Relaxed structures: RhPtZnIn

In RhPtZnIn, every In atom was replaced by Ga, Cd or Sn. Each began in the structure of RhPtZnIn, and the atoms and the lattice relaxed within its symmetry.

RhPtZnIn (Pmmm), relaxed in PBEsol (our DFT code):
{"group": "Pmmm", "cell": {"a": 3.509, "b": 4.128, "c": 4.196}, "sites": [["In", "1f", 0.5, 0.5, 0], ["Pt", "1g", 0, 0.5, 0.5], ["Rh", "1a", 0, 0, 0], ["Zn", "1d", 0.5, 0, 0.5]]}

RhPtZnIn (Pmmm), relaxed in BLYP (VASP):
{"group": "Pmmm", "cell": {"a": 3.63, "b": 4.278, "c": 4.362}, "sites": [["In", "1f", 0.5, 0.5, 0], ["Pt", "1g", 0, 0.5, 0.5], ["Rh", "1a", 0, 0, 0], ["Zn", "1d", 0.5, 0, 0.5]]}

RhPtZnIn (Pmmm), relaxed in MS0 (VASP):
{"group": "Pmmm", "cell": {"a": 3.548, "b": 4.12, "c": 4.152}, "sites": [["In", "1f", 0.5, 0.5, 0], ["Pt", "1g", 0, 0.5, 0.5], ["Rh", "1a", 0, 0, 0], ["Zn", "1d", 0.5, 0, 0.5]]}

RhPtZnIn (Pmmm), relaxed in r2SCAN+D3(BJ)-ATM (our DFT code):
{"group": "Pmmm", "cell": {"a": 3.497, "b": 4.15, "c": 4.218}, "sites": [["In", "1f", 0.5, 0.5, 0], ["Pt", "1g", 0, 0.5, 0.5], ["Rh", "1a", 0, 0, 0], ["Zn", "1d", 0.5, 0, 0.5]]}

RhPtZnIn (Pmmm), relaxed in HSE06 (our DFT code):
{"group": "Pmmm", "cell": {"a": 3.493, "b": 4.17, "c": 4.238}, "sites": [["In", "1f", 0.5, 0.5, 0], ["Pt", "1g", 0, 0.5, 0.5], ["Rh", "1a", 0, 0, 0], ["Zn", "1d", 0.5, 0, 0.5]]}

RhPtZnGa (Pmmm), relaxed in PBEsol (our DFT code):
{"group": "Pmmm", "cell": {"a": 3.31, "b": 4.045, "c": 4.102}, "sites": [["Ga", "1f", 0.5, 0.5, 0], ["Pt", "1g", 0, 0.5, 0.5], ["Rh", "1a", 0, 0, 0], ["Zn", "1d", 0.5, 0, 0.5]]}

RhPtZnGa (Pmmm), relaxed in BLYP (VASP):
{"group": "Pmmm", "cell": {"a": 3.441, "b": 4.17, "c": 4.251}, "sites": [["Ga", "1f", 0.5, 0.5, 0], ["Pt", "1g", 0, 0.5, 0.5], ["Rh", "1a", 0, 0, 0], ["Zn", "1d", 0.5, 0, 0.5]]}

RhPtZnGa (Pmmm), relaxed in MS0 (VASP):
{"group": "Pmmm", "cell": {"a": 3.318, "b": 4.03, "c": 4.085}, "sites": [["Ga", "1f", 0.5, 0.5, 0], ["Pt", "1g", 0, 0.5, 0.5], ["Rh", "1a", 0, 0, 0], ["Zn", "1d", 0.5, 0, 0.5]]}

RhPtZnGa (Pmmm), relaxed in r2SCAN+D3(BJ)-ATM (our DFT code):
{"group": "Pmmm", "cell": {"a": 3.298, "b": 4.062, "c": 4.117}, "sites": [["Ga", "1f", 0.5, 0.5, 0], ["Pt", "1g", 0, 0.5, 0.5], ["Rh", "1a", 0, 0, 0], ["Zn", "1d", 0.5, 0, 0.5]]}

RhPtZnGa (Pmmm), relaxed in HSE06 (our DFT code):
{"group": "Pmmm", "cell": {"a": 3.317, "b": 4.069, "c": 4.126}, "sites": [["Ga", "1f", 0.5, 0.5, 0], ["Pt", "1g", 0, 0.5, 0.5], ["Rh", "1a", 0, 0, 0], ["Zn", "1d", 0.5, 0, 0.5]]}

RhPtZnCd (Pmmm), relaxed in PBEsol (our DFT code):
{"group": "Pmmm", "cell": {"a": 3.26, "b": 4.281, "c": 4.296}, "sites": [["Cd", "1f", 0.5, 0.5, 0], ["Pt", "1g", 0, 0.5, 0.5], ["Rh", "1a", 0, 0, 0], ["Zn", "1d", 0.5, 0, 0.5]]}

RhPtZnCd (Pmmm), relaxed in BLYP (VASP):
{"group": "Pmmm", "cell": {"a": 3.415, "b": 4.435, "c": 4.453}, "sites": [["Cd", "1f", 0.5, 0.5, 0], ["Pt", "1g", 0, 0.5, 0.5], ["Rh", "1a", 0, 0, 0], ["Zn", "1d", 0.5, 0, 0.5]]}

RhPtZnCd (Pmmm), relaxed in MS0 (VASP):
{"group": "Pmmm", "cell": {"a": 3.335, "b": 4.238, "c": 4.247}, "sites": [["Cd", "1f", 0.5, 0.5, 0], ["Pt", "1g", 0, 0.5, 0.5], ["Rh", "1a", 0, 0, 0], ["Zn", "1d", 0.5, 0, 0.5]]}

RhPtZnCd (Pmmm), relaxed in r2SCAN+D3(BJ)-ATM (our DFT code):
{"group": "Pmmm", "cell": {"a": 3.266, "b": 4.295, "c": 4.314}, "sites": [["Cd", "1f", 0.5, 0.5, 0], ["Pt", "1g", 0, 0.5, 0.5], ["Rh", "1a", 0, 0, 0], ["Zn", "1d", 0.5, 0, 0.5]]}

RhPtZnCd (Pmmm), relaxed in HSE06 (our DFT code):
{"group": "Pmmm", "cell": {"a": 3.23, "b": 4.349, "c": 4.364}, "sites": [["Cd", "1f", 0.5, 0.5, 0], ["Pt", "1g", 0, 0.5, 0.5], ["Rh", "1a", 0, 0, 0], ["Zn", "1d", 0.5, 0, 0.5]]}

RhPtZnSn (Pmmm), relaxed in PBEsol (our DFT code):
{"group": "Pmmm", "cell": {"a": 3.64, "b": 4.058, "c": 4.152}, "sites": [["Pt", "1g", 0, 0.5, 0.5], ["Rh", "1a", 0, 0, 0], ["Sn", "1f", 0.5, 0.5, 0], ["Zn", "1d", 0.5, 0, 0.5]]}

RhPtZnSn (Pmmm), relaxed in BLYP (VASP):
{"group": "Pmmm", "cell": {"a": 3.74, "b": 4.215, "c": 4.341}, "sites": [["Pt", "1g", 0, 0.5, 0.5], ["Rh", "1a", 0, 0, 0], ["Sn", "1f", 0.5, 0.5, 0], ["Zn", "1d", 0.5, 0, 0.5]]}

RhPtZnSn (Pmmm), relaxed in MS0 (VASP):
{"group": "Pmmm", "cell": {"a": 3.661, "b": 4.042, "c": 4.113}, "sites": [["Pt", "1g", 0, 0.5, 0.5], ["Rh", "1a", 0, 0, 0], ["Sn", "1f", 0.5, 0.5, 0], ["Zn", "1d", 0.5, 0, 0.5]]}

RhPtZnSn (Pmmm), relaxed in r2SCAN+D3(BJ)-ATM (our DFT code):
{"group": "Pmmm", "cell": {"a": 3.636, "b": 4.074, "c": 4.163}, "sites": [["Pt", "1g", 0, 0.5, 0.5], ["Rh", "1a", 0, 0, 0], ["Sn", "1f", 0.5, 0.5, 0], ["Zn", "1d", 0.5, 0, 0.5]]}

RhPtZnSn (Pmmm), relaxed in HSE06 (our DFT code):
{"group": "Pmmm", "cell": {"a": 3.64, "b": 4.069, "c": 4.188}, "sites": [["Pt", "1g", 0, 0.5, 0.5], ["Rh", "1a", 0, 0, 0], ["Sn", "1f", 0.5, 0.5, 0], ["Zn", "1d", 0.5, 0, 0.5]]}

RhPtZnCd (Pmmm), held on the lattice of RhPtZnIn, relaxed in r2SCAN (our DFT code):
{"group": "Pmmm", "cell": {"a": 3.506, "b": 4.161, "c": 4.228}, "sites": [["Cd", "1f", 0.5, 0.5, 0], ["Pt", "1g", 0, 0.5, 0.5], ["Rh", "1a", 0, 0, 0], ["Zn", "1d", 0.5, 0, 0.5]]}

RhPtZnCd (Pmmm), held on the lattice of RhPtZnIn, relaxed in PBEsol (our DFT code):
{"group": "Pmmm", "cell": {"a": 3.509, "b": 4.128, "c": 4.196}, "sites": [["Cd", "1f", 0.5, 0.5, 0], ["Pt", "1g", 0, 0.5, 0.5], ["Rh", "1a", 0, 0, 0], ["Zn", "1d", 0.5, 0, 0.5]]}

RhPtZnCd (Pmmm), held on the lattice of RhPtZnIn, relaxed in BLYP (VASP):
{"group": "Pmmm", "cell": {"a": 3.63, "b": 4.278, "c": 4.362}, "sites": [["Cd", "1f", 0.5, 0.5, 0], ["Pt", "1g", 0, 0.5, 0.5], ["Rh", "1a", 0, 0, 0], ["Zn", "1d", 0.5, 0, 0.5]]}

RhPtZnCd (Pmmm), held on the lattice of RhPtZnIn, relaxed in MS0 (VASP):
{"group": "Pmmm", "cell": {"a": 3.549, "b": 4.119, "c": 4.152}, "sites": [["Cd", "1f", 0.5, 0.5, 0], ["Pt", "1g", 0, 0.5, 0.5], ["Rh", "1a", 0, 0, 0], ["Zn", "1d", 0.5, 0, 0.5]]}

RhPtZnCd (Pmmm), held on the lattice of RhPtZnIn, relaxed in r2SCAN+D3(BJ)-ATM (our DFT code):
{"group": "Pmmm", "cell": {"a": 3.497, "b": 4.149, "c": 4.217}, "sites": [["Cd", "1f", 0.5, 0.5, 0], ["Pt", "1g", 0, 0.5, 0.5], ["Rh", "1a", 0, 0, 0], ["Zn", "1d", 0.5, 0, 0.5]]}

RhPtZnCd (Pmmm), held on the lattice of RhPtZnIn, relaxed in HSE06 (our DFT code):
{"group": "Pmmm", "cell": {"a": 3.493, "b": 4.17, "c": 4.238}, "sites": [["Cd", "1f", 0.5, 0.5, 0], ["Pt", "1g", 0, 0.5, 0.5], ["Rh", "1a", 0, 0, 0], ["Zn", "1d", 0.5, 0, 0.5]]}
